Relaxed structures from a DFT study of interstitial Cl in MgF2 (P42/mnm)

They can include metastable forms and reference structures, such as a clean host or a free molecule. Learned potentials proposed many of the starting structures, and made any amorphous part.

A periodic cell (ClF128Mg64, charge +2, atomic moments summing to 0.9 μB), relaxed in r2SCAN:
193
Lattice="-9.2388 -9.2388 0 9.2388 -9.2388 0 0 -9.2388 12.1788" pbc="T T T"
F -1.31 -15.35 0.026
F 1.356 -7.848 0.001
F 3.219 -6.051 0.015
Mg 4.61 -4.646 0
F 1.336 -3.208 0.012
F -1.424 -1.54 -0.001
F -3.451 -7.709 0.178
F -1.084 -17.774 1.521
Cl 1.365 -16.731 1.52
Mg -2.348 -16.209 1.52
F -3.682 -14.768 1.521
F 0.996 -14.598 1.52
F -5.552 -12.993 1.52
F -0.922 -13.014 1.522
F 3.684 -12.981 1.52
Mg -6.945 -11.611 1.521
Mg -2.281 -11.617 1.52
Mg 6.878 -11.609 1.52
Mg 2.288 -11.544 1.521
F -3.634 -10.2 1.519
F 0.908 -10.155 1.521
F 5.526 -10.172 1.52
F -8.329 -10.1 1.521
F -5.535 -8.662 1.519
F -0.948 -8.396 1.52
F 3.68 -8.372 1.522
Mg 2.292 -6.96 1.518
Mg -4.96 -6.902 1.522
Mg -2.122 -6.901 1.52
F 0.868 -5.559 1.523
F -3.698 -5.464 1.52
F -0.985 -3.8 1.52
F -3.456 -7.707 2.855
F -3.25 -17.08 3.049
F -1.311 -15.353 3.017
F 3.407 -15.334 3.049
Mg -4.627 -13.884 3.04
F -3.238 -12.459 3.049
F -7.902 -12.448 3.03
F 7.813 -10.779 3.044
F -1.379 -10.699 3.044
Mg 4.604 -9.26 3.044
F 1.357 -7.845 3.039
F 3.217 -6.051 3.027
Mg -0.163 -18.63 3.092
Mg -0.022 -13.837 3.09
Mg 4.576 -13.713 3.135
F 1.374 -12.443 3.053
F 5.979 -12.446 3.064
F -6.026 -10.736 3.054
F 3.231 -10.693 3.053
Mg -4.584 -9.453 3.089
Mg -0.003 -9.275 3.051
F -1.414 -6.053 3.084
Mg -0.011 -4.634 3.056
F 1.285 -17.026 3.293
F 0.901 -19.399 4.546
F 3.719 -17.61 4.513
F -3.681 -14.768 4.541
F -1.007 -8.361 4.523
F -0.962 -17.639 4.569
Mg -2.321 -16.19 4.566
F 1 -14.738 4.555
F 5.518 -14.73 4.575
F -5.558 -12.987 4.55
F -0.929 -13 4.59
F 3.646 -12.966 4.641
F 8.294 -12.993 4.574
Mg -6.958 -11.601 4.58
Mg -2.293 -11.588 4.58
Mg 6.914 -11.58 4.609
Mg 2.276 -11.532 4.594
F 5.537 -10.163 4.561
F -3.653 -10.149 4.604
F 0.899 -10.136 4.572
F 3.682 -8.367 4.559
Mg -2.348 -6.911 4.603
Mg 2.304 -6.946 4.55
F 0.913 -5.531 4.559
Mg 2.439 -16.094 4.662
F 1.367 -21.702 6.092
F -1.378 -19.904 6.091
Mg 0.009 -18.48 6.107
Mg 4.607 -18.498 6.114
F -3.242 -17.082 6.082
F 1.421 -17.066 6.07
F 5.972 -17.062 6.084
F -6.004 -15.288 6.062
F -1.363 -15.305 6.064
Mg -4.618 -13.873 6.06
Mg 0.012 -13.884 6.107
F -3.232 -12.458 6.083
F 1.368 -12.45 6.103
F 6.004 -12.458 6.11
F -6.028 -10.65 6.06
F -1.383 -10.665 6.084
F 3.218 -10.654 6.098
Mg 4.616 -9.256 6.082
Mg -0.028 -9.235 6.081
F 1.361 -7.837 6.06
F -1.404 -6.047 6.097
Mg -0.007 -4.644 6.092
F 3.283 -15.268 6.169
Mg 4.631 -13.841 6.16
F -0.927 -22.224 7.611
Mg -2.303 -20.799 7.623
Mg 2.301 -20.789 7.6
F -3.7 -19.393 7.606
F 0.92 -19.371 7.617
F -5.552 -17.596 7.602
F -0.928 -17.581 7.612
F 3.687 -17.596 7.618
Mg -6.935 -16.191 7.562
Mg -2.316 -16.181 7.59
Mg 6.923 -16.178 7.631
F -8.315 -14.786 7.602
F -3.682 -14.76 7.574
F 0.921 -14.787 7.616
F 5.551 -14.764 7.646
F -5.541 -12.953 7.569
F -0.929 -12.983 7.608
Mg -2.3 -11.554 7.598
Mg 2.299 -11.55 7.618
F -3.698 -10.149 7.614
F 0.922 -10.127 7.604
F -0.925 -8.338 7.607
Mg 2.3 -16.195 7.654
F 3.691 -12.956 7.651
F -5.953 -15.265 9.048
Mg 0.014 -23.122 9.111
F -3.236 -21.705 9.136
F 1.373 -21.692 9.115
F -1.386 -19.906 9.136
F 3.22 -19.891 9.12
Mg -4.632 -18.501 9.104
Mg -0.031 -18.478 9.137
Mg 4.616 -18.492 9.141
F -7.815 -17.061 9.149
F -3.268 -17.064 9.136
F 6 -17.08 9.139
F -1.406 -15.288 9.124
Mg -0.01 -13.883 9.126
Mg -4.602 -13.838 9.06
F -3.233 -12.452 9.11
F 1.363 -12.461 9.127
F -1.376 -10.659 9.129
Mg 0.012 -9.235 9.114
F 1.36 -17.078 9.16
F 3.226 -15.292 9.157
F 7.876 -15.304 9.158
Mg 4.612 -13.877 9.159
F 3.208 -10.652 9.159
F -0.927 -22.24 10.63
F 3.649 -22.203 10.578
Mg -2.296 -20.832 10.637
Mg 2.277 -20.771 10.624
F -3.655 -19.393 10.615
F 0.895 -19.378 10.645
Mg -2.35 -16.155 10.619
Mg -6.796 -16.09 10.557
F -3.718 -14.729 10.642
F -0.944 -12.993 10.647
Mg -2.322 -11.576 10.611
Mg 2.278 -11.601 10.64
F 1.001 -23.974 10.663
F 5.539 -19.399 10.659
F -5.521 -17.611 10.704
F -1.011 -17.607 10.697
F 3.681 -17.605 10.662
F 8.278 -17.634 10.654
Mg 2.3 -16.186 10.674
Mg 6.918 -16.187 10.657
F 0.91 -14.77 10.659
F 5.554 -14.769 10.676
F 3.677 -12.988 10.67
F 0.903 -10.155 10.675
F -7.954 -17.018 11.928
Mg -0.021 -23.073 12.131
Mg 4.578 -22.953 12.084
Mg -4.586 -18.691 12.129
F -1.414 -15.291 12.135
Mg -0.164 -9.39 12.13
F -3.239 -21.7 12.17
F 1.375 -21.68 12.167
F 5.982 -21.684 12.153
F -6.027 -19.976 12.167
F -1.38 -19.937 12.174
F 3.23 -19.932 12.167
Mg -0.001 -18.514 12.169
Mg 4.602 -18.5 12.176
F 5.989 -17.082 12.17
F -5.829 -15.335 12.171
Mg -0.01 -13.875 12.164

A periodic cell (ClF52Mg26, charge +1), relaxed in r2SCAN:
79
Lattice="9.2388 0 -3.0447 0 4.6194 -9.1341 4.6194 9.2388 0" pbc="T T T"
F 12.612 12.66 -11.826
F 8.384 5.607 -10.65
F 10.162 8.354 -10.656
F 8.298 10.105 -10.653
F 10.148 12.975 -10.669
Mg 6.933 6.931 -10.644
Mg 11.467 11.496 -10.554
Mg 9.249 4.61 -9.161
F 10.655 6.022 -9.194
F 1.453 6.18 -9.158
Mg 4.633 4.636 -9.137
Mg 0.169 4.807 -9.102
F 6.003 6.051 -9.135
F 7.808 7.841 -9.116
F 3.278 7.913 -9.15
Mg 9.213 9.209 -9.122
F 6.109 10.577 -9.103
F 10.595 10.614 -9.081
F 12.448 12.435 -9.125
F 7.873 12.464 -9.137
Mg 4.783 9.118 -8.993
F 8.275 5.449 -7.65
F 5.544 3.717 -7.634
F 0.998 3.772 -7.634
F 3.728 5.56 -7.632
Mg 6.963 6.884 -7.588
Mg 2.36 6.989 -7.62
F 10.091 8.294 -7.607
F 8.312 10.162 -7.631
F 12.942 10.155 -7.585
Mg 11.534 11.535 -7.595
Mg 6.966 11.578 -7.605
F 5.579 8.278 -7.483
F 3.695 10.099 -7.534
F 10.515 5.905 -6.354
Mg 9.17 4.5 -6.164
F 12.271 7.875 -6.166
F 7.841 3.139 -6.058
F 3.236 3.218 -6.084
Mg 4.624 4.621 -6.139
F 6.064 5.984 -6.061
F 7.877 7.815 -6.068
F 3.242 7.855 -6.098
Mg 9.174 9.307 -6.124
F 6.016 10.64 -6.122
F 10.618 10.618 -6.1
Mg 4.631 9.248 -6.017
Mg 10.739 6.8 -4.762
F 5.599 3.665 -4.681
Mg 6.915 2.221 -4.572
Mg 2.272 2.292 -4.589
F 0.878 3.651 -4.619
F 10.195 3.801 -4.588
F 3.764 5.519 -4.606
F 8.459 5.612 -4.609
Mg 2.326 6.916 -4.65
Mg 6.921 6.941 -4.558
F 8.258 10.146 -4.576
F 5.517 8.316 -4.508
F 10.066 8.482 -4.542
F 12.933 10.091 -4.51
Mg 4.758 4.492 -3.196
F 3.295 3.147 -3.123
F 7.813 3.206 -3.079
F 1.355 1.441 -3.02
F 5.974 1.438 -3.018
Mg 9.194 4.568 -3.024
F 6.029 6.005 -3.023
F 10.452 6.095 -2.971
F 7.858 7.827 -3.043
Mg 4.563 9.218 -3.021
Mg 9.159 9.318 -3.01
F 3.506 5.246 -1.921
Mg 2.354 2.382 -1.563
F 3.687 0.941 -1.488
F 5.549 3.747 -1.52
Mg 6.978 6.94 -1.507
F 5.628 8.428 -1.492
Cl 3.648 6.676 -0.847

A periodic cell (ClF128Mg64, charge +3), relaxed in r2SCAN:
193
Lattice="-9.2388 -9.2388 0 9.2388 -9.2388 0 0 -9.2388 12.1788" pbc="T T T"
F -1.272 -15.352 0.035
F 1.394 -12.518 0.017
F 1.361 -7.83 0.007
F -5.841 -6.11 0.028
F 3.237 -6.041 0.017
F -1.405 -1.547 0.023
F 1.308 -3.111 0.056
F -3.435 -7.694 0.188
F -1.115 -17.762 1.519
Cl 1.287 -16.729 1.521
Mg -2.374 -16.197 1.519
F 1.168 -15.03 1.524
F -3.656 -14.745 1.518
F -0.828 -13.089 1.519
F -5.51 -12.992 1.518
F 3.682 -12.994 1.519
Mg -6.848 -11.625 1.518
Mg -2.249 -11.625 1.518
Mg 6.849 -11.618 1.518
Mg 2.305 -11.543 1.518
F -3.626 -10.204 1.517
F 0.92 -10.166 1.518
F 5.53 -10.153 1.518
F -8.159 -9.615 1.518
F -5.547 -8.628 1.518
F -0.935 -8.401 1.517
F 3.684 -8.365 1.518
Mg -4.876 -6.905 1.52
Mg -2.075 -6.883 1.518
Mg 2.302 -6.94 1.519
F 0.896 -5.513 1.518
F -3.667 -5.439 1.517
F -1.005 -3.798 1.517
F -3.437 -7.693 2.842
F -1.27 -15.354 3.004
F 3.398 -15.349 3.011
Mg -4.609 -13.88 3.045
F -3.193 -12.473 3.045
F 1.394 -12.516 3.019
F -7.931 -12.347 2.979
F 7.833 -10.787 3.014
F -6.01 -10.715 3.042
F -1.347 -10.725 3.038
Mg 0.012 -9.271 3.045
Mg 4.598 -9.25 3.045
F 1.36 -7.829 3.029
F 3.238 -6.039 3.019
Mg -0.002 -4.598 3.045
Mg -0.242 -18.584 3.146
F -3.243 -17.06 3.057
Mg 4.582 -13.713 3.134
F 5.968 -12.426 3.073
F 3.23 -10.7 3.051
Mg -4.571 -9.426 3.079
F -1.386 -6.04 3.086
Mg -0.074 -13.792 3.184
F 1.216 -16.946 3.287
F 0.902 -19.341 4.525
F 3.712 -17.596 4.498
F -3.67 -14.738 4.547
F -5.56 -12.961 4.528
F -1.003 -8.364 4.508
Mg 2.309 -6.926 4.537
F 0.94 -5.484 4.535
F -0.984 -17.602 4.606
Mg -2.34 -16.165 4.586
F 0.998 -14.72 4.562
F 5.516 -14.73 4.566
F 3.638 -12.979 4.635
F 8.299 -12.969 4.558
Mg -6.962 -11.564 4.573
Mg -2.3 -11.556 4.594
Mg 6.913 -11.567 4.607
Mg 2.283 -11.538 4.593
F -3.65 -10.128 4.593
F 0.902 -10.148 4.559
F 5.553 -10.136 4.553
F 3.682 -8.354 4.551
Mg -2.331 -6.898 4.598
Mg 2.464 -16.07 4.679
F -0.943 -12.971 4.653
F -5.998 -15.272 6.048
F 1.361 -7.818 6.04
F 1.366 -21.666 6.077
F -1.37 -19.882 6.077
Mg 0.016 -18.457 6.128
Mg 4.613 -18.48 6.113
F -3.25 -17.057 6.094
F 1.423 -17.038 6.064
F 5.974 -17.044 6.071
F -1.358 -15.287 6.069
Mg -4.627 -13.847 6.062
F -3.245 -12.431 6.085
F 1.372 -12.443 6.104
F 6 -12.436 6.102
F 3.228 -10.65 6.087
F -6.026 -10.629 6.05
F -1.381 -10.643 6.09
Mg -0.02 -9.223 6.067
Mg 4.614 -9.24 6.077
F -1.392 -6.03 6.084
Mg 0 -4.62 6.07
F 3.29 -15.252 6.185
Mg 0.016 -13.871 6.151
Mg 4.639 -13.826 6.16
Mg -6.931 -16.179 7.546
F -0.928 -22.204 7.584
Mg -2.302 -20.776 7.612
Mg 2.307 -20.769 7.598
F -3.698 -19.371 7.602
F 0.931 -19.348 7.622
F -5.559 -17.588 7.599
F -0.922 -17.561 7.623
F 3.682 -17.588 7.614
Mg -2.315 -16.161 7.601
Mg 6.924 -16.16 7.615
F -8.306 -14.768 7.575
F 0.932 -14.77 7.64
F -3.675 -14.735 7.571
F 5.562 -14.737 7.644
F -0.929 -12.967 7.63
F -5.545 -12.936 7.568
F 3.69 -12.938 7.648
Mg -2.3 -11.537 7.602
Mg 2.305 -11.531 7.616
F -3.695 -10.132 7.614
F 0.932 -10.107 7.592
F -0.921 -8.321 7.591
Mg 2.308 -16.181 7.67
F -5.948 -15.25 9.031
Mg 0.017 -23.108 9.063
F -3.247 -21.671 9.129
F 1.375 -21.683 9.11
F -1.385 -19.881 9.124
F 3.23 -19.888 9.128
Mg -4.63 -18.48 9.102
Mg -0.022 -18.465 9.147
Mg 4.616 -18.478 9.138
F 5.991 -17.057 9.121
F -3.268 -17.046 9.143
F -1.394 -15.271 9.133
F 7.88 -15.285 9.146
Mg -0.002 -13.862 9.145
Mg -4.598 -13.826 9.056
F -3.235 -12.435 9.113
F 1.362 -12.427 9.137
F -1.368 -10.643 9.136
Mg 0.017 -9.217 9.086
F 1.361 -17.06 9.174
F -7.816 -17.037 9.152
F 3.239 -15.273 9.166
Mg 4.61 -13.849 9.153
F 3.21 -10.63 9.164
Mg -6.775 -16.067 10.538
F -0.944 -22.208 10.561
F 3.64 -22.217 10.582
Mg -2.303 -20.795 10.62
Mg 2.285 -20.777 10.622
F -3.654 -19.367 10.622
F 8.257 -17.598 10.61
Mg 6.899 -16.165 10.628
Mg -2.335 -16.142 10.619
F -3.723 -14.729 10.649
Mg -2.323 -11.566 10.608
Mg 2.275 -11.565 10.641
F 0.997 -23.958 10.653
F 0.901 -19.389 10.656
F 5.555 -19.374 10.662
F -5.53 -17.596 10.718
F -1.005 -17.605 10.708
F 3.684 -17.593 10.664
Mg 2.309 -16.167 10.676
F 0.939 -14.726 10.678
F 5.567 -14.739 10.668
F -0.94 -12.97 10.657
F 3.677 -12.962 10.687
F 0.902 -10.1 10.692
F 1.211 -26.176 11.935
Mg -0.076 -23.028 12.031
Mg 4.583 -22.953 12.083
F 5.968 -21.664 12.142
Mg -4.574 -18.664 12.135
Mg 8.996 -18.582 12.07
F -1.386 -15.28 12.129
F -3.192 -21.714 12.17
F -6.012 -19.953 12.173
F -1.347 -19.965 12.177
F 3.23 -19.938 12.164
Mg 0.012 -18.511 12.169
Mg 4.599 -18.489 12.17
F 5.997 -17.06 12.158
Mg 4.629 -13.881 12.171
Mg -0.002 -13.84 12.169

A periodic cell (ClF52Mg26, atomic moments summing to 0.9 μB), relaxed in r2SCAN:
79
Lattice="9.2388 0 -3.0447 0 4.6194 -9.1341 4.6194 9.2388 0" pbc="T T T"
F 8.347 5.505 -10.674
Mg 6.983 6.942 -10.651
F 10.162 8.287 -10.67
Mg 11.557 11.552 -10.672
F 10.289 13.083 -10.658
F 8.204 9.924 -10.599
Mg 9.239 4.597 -9.158
F 1.4 5.956 -9.179
F 10.629 5.993 -9.152
F 10.609 10.63 -9.192
F 7.82 12.386 -9.171
Mg 4.648 4.593 -9.145
F 6.069 6.003 -9.138
F 3.17 7.817 -9.128
F 7.892 7.779 -9.114
Mg 4.563 9.164 -9.127
Mg 9.27 9.179 -9.129
F 12.494 12.41 -9.148
F 5.951 10.545 -9.02
F 12.941 10.066 -7.651
Mg 11.571 11.493 -7.659
F 5.521 3.638 -7.649
F 3.68 5.456 -7.644
F 8.345 5.493 -7.623
Mg 2.296 6.864 -7.633
Mg 6.952 6.897 -7.643
F 5.513 8.266 -7.628
F 10.178 8.297 -7.618
F 3.672 10.101 -7.615
F 8.335 10.102 -7.627
Mg 6.93 11.502 -7.596
F 5.532 12.909 -7.627
F 7.894 3.154 -6.172
F 5.961 5.922 -6.233
F 3.185 3.197 -6.119
Mg 4.589 4.532 -6.134
Mg 9.278 4.556 -6.134
F 10.619 6.023 -6.081
F 3.204 7.777 -6.128
F 7.83 7.78 -6.08
Mg 4.594 9.179 -6.122
Mg 9.275 9.216 -6.114
F 6.022 10.565 -6.077
F 10.682 10.627 -6.149
F 8.206 5.305 -4.664
Mg 6.769 6.723 -4.715
F 5.448 8.173 -4.652
F 8.486 10.316 -4.695
Mg 2.291 2.282 -4.591
Mg 7 2.302 -4.636
F 0.965 3.735 -4.625
F 5.563 3.698 -4.607
F 10.201 3.735 -4.57
F 3.7 5.459 -4.595
Mg 2.324 6.884 -4.585
Mg 11.574 6.938 -4.589
F 10.298 8.466 -4.602
F 12.96 10.083 -4.595
F 6.105 1.512 -3.071
F 1.172 1.622 -3.068
F 3.233 3.145 -3.063
F 7.911 3.155 -3.076
Mg 4.595 4.543 -3.064
Mg 9.246 4.551 -3.059
F 5.941 5.968 -3.062
F 10.636 5.985 -3.059
Cl 8.344 7.407 -3.062
F 3.259 7.778 -3.081
F 7.16 9.113 -3.055
Mg 4.683 9.179 -3.073
Mg 9.312 9.532 -3.062
F 12.471 7.789 -3.046
Mg 2.292 2.286 -1.533
F 5.551 3.708 -1.518
F 3.696 5.477 -1.534
F 5.441 8.176 -1.481
F 3.868 1.083 -1.429
Mg 6.764 6.728 -1.406
Mg 4.603 9.198 -0.011

A periodic cell (ClF128Mg64, charge +2, atomic moments summing to 0.9 μB), relaxed in r2SCAN:
193
Lattice="-9.2388 -9.2388 0 9.2388 -9.2388 0 0 -9.2388 12.1788" pbc="T T T"
F 1.402 -17.062 0.018
F -1.422 -15.251 0.022
F -3.206 -12.485 0.012
F -1.413 -10.624 0.005
F 7.808 -10.584 0.003
Mg -4.619 -9.237 0.019
Mg -0.008 -9.237 0.006
F -3.208 -7.847 0.021
F -1.415 -5.987 0.021
F -5.556 -12.886 1.407
Mg -2.35 -16.188 1.52
Mg 2.356 -16.132 1.503
F -3.773 -14.793 1.526
F 0.92 -14.764 1.523
F -0.875 -12.917 1.523
F 3.729 -12.914 1.516
Mg -2.306 -11.555 1.519
Mg -6.954 -11.52 1.486
Mg 2.299 -11.547 1.487
Mg 6.896 -11.494 1.487
F -8.372 -10.168 1.503
F -3.724 -10.179 1.54
F 0.9 -10.152 1.521
F 5.471 -10.135 1.524
F -5.506 -8.309 1.529
F -0.905 -8.313 1.529
F 3.685 -8.265 1.463
Mg -2.312 -6.92 1.538
Mg 2.255 -6.899 1.481
F -3.705 -5.512 1.52
F 0.871 -5.507 1.504
F -0.887 -17.54 1.571
F -0.901 -3.607 1.559
F -1.397 -15.145 2.949
Mg -4.756 -13.748 2.894
Mg 0.164 -18.441 3.008
F 1.498 -17.06 3.032
F 3.239 -15.214 3.042
Mg 0.078 -13.797 3.022
Mg 4.627 -13.839 3.028
F -7.809 -12.463 3.031
F 1.447 -12.442 3.042
F 6.039 -12.428 3.007
F -6.034 -10.627 3.027
F -1.408 -10.648 3.045
F 3.174 -10.614 3.026
Mg -4.61 -9.23 3.045
Mg -0.009 -9.237 3.04
Mg 4.447 -9.205 2.957
F 1.418 -7.851 3.03
F 3.14 -5.958 3.008
Mg 0.011 -4.611 3.03
F -3.189 -17.25 3.061
F -3.205 -12.534 3.068
F -3.213 -7.83 3.059
F -1.406 -5.98 3.05
F 7.688 -10.378 3.231
F -4.013 -14.95 4.335
F -5.518 -12.939 4.536
F 0.928 -19.42 4.561
Mg -2.365 -18.117 4.571
F 3.731 -17.56 4.571
F -0.636 -17.481 4.574
Mg 2.37 -16.135 4.562
F 0.943 -14.743 4.558
F 5.559 -14.709 4.565
F -0.827 -12.918 4.597
F 3.764 -12.882 4.561
F 8.382 -12.901 4.566
Mg 6.894 -11.713 4.565
Mg -6.912 -11.545 4.556
Mg -2.299 -11.536 4.559
Mg 2.319 -11.521 4.551
F -3.724 -10.178 4.562
F 5.444 -10.154 4.571
F 0.903 -10.146 4.564
F -0.899 -8.313 4.565
F 3.727 -8.288 4.575
Mg -2.303 -6.912 4.57
Mg 2.269 -6.913 4.551
F 0.896 -5.518 4.565
Cl -2.378 -15.139 4.969
F -1.543 -19.621 5.899
F -3.237 -12.524 6.047
Mg 0.183 -18.466 6.124
F 1.493 -17.057 6.105
F -6.042 -15.236 6.085
F 3.231 -15.208 6.084
F 7.836 -15.219 6.089
Mg -9.223 -13.852 6.097
Mg -4.77 -13.765 6.141
Mg 0.19 -13.758 6.109
Mg 4.625 -13.836 6.096
F -7.79 -12.477 6.087
F 1.487 -12.408 6.092
F 6.041 -12.429 6.123
F -1.409 -10.651 6.085
F -6.019 -10.643 6.094
F 3.172 -10.62 6.095
Mg -4.602 -9.235 6.086
Mg -0.009 -9.233 6.089
F -3.209 -7.83 6.082
F 1.421 -7.843 6.088
F -3.168 -17.329 6.167
F -1.067 -15.37 6.196
Mg 4.443 -9.234 6.183
F -3.685 -14.834 7.484
F -0.888 -22.088 7.569
Mg 2.317 -20.784 7.636
Mg -2.339 -20.749 7.65
F -3.781 -19.403 7.634
F 0.897 -19.43 7.627
F -0.871 -17.595 7.594
F 3.738 -17.555 7.602
Mg 6.929 -16.154 7.608
Mg -6.973 -16.148 7.633
Mg 2.37 -16.14 7.628
F -8.342 -14.743 7.618
F 0.964 -14.738 7.627
F 5.529 -14.749 7.603
F -0.904 -12.98 7.562
F 3.727 -12.909 7.612
Mg -2.305 -11.56 7.6
Mg 2.31 -11.528 7.65
F -3.716 -10.18 7.596
F 0.902 -10.142 7.609
F -0.906 -8.311 7.602
F -5.55 -17.522 7.674
Mg -2.335 -16.302 7.71
F -5.528 -12.938 7.678
Mg -0.016 -23.066 9.134
F -3.207 -21.689 9.143
F 1.4 -21.694 9.136
F 3.212 -19.856 9.132
F -1.421 -19.837 9.13
Mg 4.628 -18.47 9.119
F -7.85 -17.067 9.144
F 1.408 -17.074 9.107
F 6.031 -17.076 9.125
F -6.006 -15.251 9.124
F -1.421 -15.28 9.114
F 3.229 -15.234 9.144
F 7.828 -15.221 9.12
Mg -0.014 -13.86 9.14
Mg 4.626 -13.841 9.126
F -3.195 -12.499 9.102
F 1.377 -12.451 9.131
F -1.404 -10.641 9.114
Mg -0.013 -9.228 9.129
Mg -4.654 -18.487 9.197
Mg 0.023 -18.48 9.165
F -3.236 -17.115 9.195
Mg -4.596 -13.879 9.156
F 3.191 -10.616 9.151
F 0.896 -24.004 10.646
F 3.734 -22.174 10.648
F 5.521 -19.391 10.636
F 3.709 -17.546 10.631
F 8.324 -17.541 10.649
Mg 2.296 -16.155 10.644
Mg 6.931 -16.151 10.645
F 5.529 -14.768 10.638
F -0.93 -12.938 10.645
F 3.707 -12.921 10.633
Mg -2.314 -11.534 10.636
F -0.911 -22.167 10.657
Mg -2.313 -20.781 10.674
Mg 2.318 -20.788 10.652
F -3.727 -19.404 10.681
F 0.905 -19.396 10.667
F -0.902 -17.554 10.654
F -5.536 -17.549 10.687
Mg -6.937 -16.154 10.66
Mg -2.299 -16.167 10.702
F -3.694 -14.776 10.655
F 0.879 -14.768 10.654
Mg 2.285 -11.54 10.66
F 0.883 -10.139 10.655
Mg 4.604 -18.463 12.132
Mg 4.616 -13.862 12.121
Mg -0.012 -27.677 12.159
F 3.226 -24.466 12.163
Mg -0.004 -23.099 12.169
F 1.411 -21.711 12.166
F 3.212 -19.859 12.17
F -6.053 -19.839 12.169
F 1.382 -17.072 12.157
F 6.023 -17.09 12.176
F 3.191 -15.229 12.16
Mg -4.608 -13.841 12.174
Mg -0.029 -13.824 12.175
F -3.211 -12.44 12.167
F 1.37 -12.442 12.167

A periodic cell (ClF52Mg26, charge -1), relaxed in r2SCAN:
79
Lattice="9.2388 0 -3.0447 0 4.6194 -9.1341 4.6194 9.2388 0" pbc="T T T"
Mg 9.037 4.773 -12.081
F 7.686 9.283 -10.714
Mg 11.315 11.48 -10.674
F 10.201 13.138 -10.662
F 8.248 5.642 -10.568
Mg 6.981 7.181 -10.646
F 10.152 8.352 -10.649
F 9.243 10.842 -10.637
Mg 4.618 4.701 -9.16
F 3.187 7.871 -9.152
Mg 4.578 9.295 -9.162
Mg 9.224 9.285 -9.169
F 12.381 12.507 -9.181
Mg 9.156 4.661 -9.111
F 10.605 6.04 -9.147
F 1.305 6.111 -9.12
F 5.974 6.137 -9.146
F 6.105 10.55 -9.087
F 7.939 12.447 -9.074
F 10.807 10.508 -8.959
F 7.941 7.75 -8.946
F 3.665 10.203 -7.656
F 12.989 10.28 -7.681
F 0.841 3.784 -7.586
F 5.541 3.799 -7.618
F 3.683 5.573 -7.628
Mg 6.883 6.939 -7.581
Mg 2.287 6.965 -7.627
Mg 11.503 6.96 -7.648
F 5.475 8.348 -7.623
F 10.114 8.338 -7.608
F 8.322 10.197 -7.633
Mg 6.886 11.619 -7.643
Mg 11.553 11.637 -7.615
F 8.267 5.508 -7.55
F 12.396 7.926 -6.192
F 3.191 3.273 -6.11
F 7.829 3.252 -6.087
Mg 4.59 4.662 -6.106
Mg 9.241 4.652 -6.065
F 5.981 6.057 -6.069
F 10.631 6.057 -6.118
F 3.196 7.876 -6.108
F 7.813 7.875 -6.077
Mg 4.578 9.305 -6.15
Mg 9.216 9.272 -6.125
F 6.009 10.684 -6.123
F 10.6 10.693 -6.128
Mg 6.869 2.318 -4.605
Mg 2.285 2.36 -4.598
F 0.876 3.75 -4.581
F 5.489 3.727 -4.602
F 10.141 3.725 -4.597
F 8.319 5.549 -4.553
F 3.684 5.571 -4.591
Mg 6.908 6.985 -4.563
Mg 11.589 7.012 -4.617
F 5.497 8.393 -4.632
F 10.164 8.404 -4.601
F 12.833 10.127 -4.635
F 8.309 10.197 -4.587
F 10.783 5.914 -3.259
F 7.988 3.042 -3.227
Mg 4.525 9.362 -3.166
F 1.35 1.485 -3.094
F 3.185 3.265 -3.078
Mg 4.604 4.657 -3.076
F 6.086 5.953 -3.131
F 7.939 7.814 -3.115
Mg 9.249 9.304 -3.059
F 5.989 1.501 -3.04
Mg 9.235 4.634 -3.025
F 12.323 7.918 -2.996
F 3.765 5.628 -1.586
F 3.65 0.944 -1.546
Mg 2.271 2.338 -1.538
F 5.374 3.688 -1.541
Mg 7.315 6.598 -1.535
Cl 5.619 8.226 -1.503

A periodic cell (ClF52Mg26, charge +3), relaxed in HSE06:
79
Lattice="9.2388 0 -3.0447 0 4.6194 -9.1341 4.6194 9.2388 0" pbc="T T T"
Mg 6.853 6.934 -10.655
F 10.002 8.331 -10.66
F 8.281 10.194 -10.71
F 8.332 5.578 -10.614
Mg 11.395 11.482 -10.648
F 10.046 12.927 -10.616
Mg 4.429 4.782 -9.277
Mg 9.021 9.258 -9.198
F 7.721 12.574 -9.153
Mg 0.021 4.604 -9.08
Mg 9.327 4.786 -9.124
F 1.409 6.037 -9.145
F 6.006 5.951 -9.116
F 7.727 7.851 -9.14
F 3.147 7.983 -9.135
Mg 4.588 9.327 -9.063
F 10.635 10.475 -9.106
F 6.056 10.625 -9.094
F 7.63 3.376 -8.722
F 5.214 3.653 -7.818
F 3.672 5.716 -7.684
Mg 2.232 7.078 -7.668
F 8.426 5.639 -7.572
Mg 6.873 6.943 -7.631
F 5.45 8.306 -7.613
F 10.06 8.291 -7.627
Mg 11.499 9.572 -7.643
F 8.353 10.204 -7.604
Mg 6.925 11.608 -7.616
F 0.829 3.699 -7.52
F 3.724 10.267 -7.498
Cl 6.83 3.409 -7.159
F 12.343 8.107 -6.266
Mg 4.392 4.835 -6.159
F 8.221 3.111 -6.141
F 3.218 3.33 -6.096
Mg 9.436 4.779 -6.066
F 5.952 5.995 -6.149
F 1.535 6.065 -6.116
F 7.724 7.845 -6.102
Mg 4.799 9.293 -6.097
F 6.144 10.663 -6.082
F 10.795 6.091 -6.024
Mg 9.041 9.225 -6.031
F 10.734 10.307 -6.039
F 3.074 8.118 -5.918
F 5.925 3.522 -5.482
F 8.304 5.516 -4.652
Mg 2.331 2.393 -4.562
F 10.141 3.758 -4.565
F 0.986 3.854 -4.587
Mg 6.905 6.883 -4.577
F 5.521 8.265 -4.573
F 10.025 8.288 -4.562
F 13.048 10.099 -4.568
F 3.974 10.245 -4.564
Mg 6.959 2.026 -4.505
F 3.804 5.55 -4.497
Mg 2.34 6.825 -4.55
Mg 11.529 7.066 -4.478
F 8.345 10.242 -4.55
F 7.695 3.221 -3.133
F 3.245 3.342 -3.067
Mg 9.149 4.619 -3.082
F 6.031 5.931 -3.076
F 10.585 6.014 -3.058
F 7.739 7.861 -3.056
Mg 9.162 9.211 -3.053
F 5.968 1.358 -3.024
F 1.463 1.472 -3.046
Mg 4.829 9.246 -3.018
F 12.356 7.925 -2.921
Mg 4.528 4.756 -2.845
F 3.672 1.027 -1.631
Mg 2.298 2.402 -1.527
F 5.448 3.729 -1.478
Mg 6.887 6.926 -1.522
F 5.453 8.238 -1.492
F 3.728 5.733 -1.417
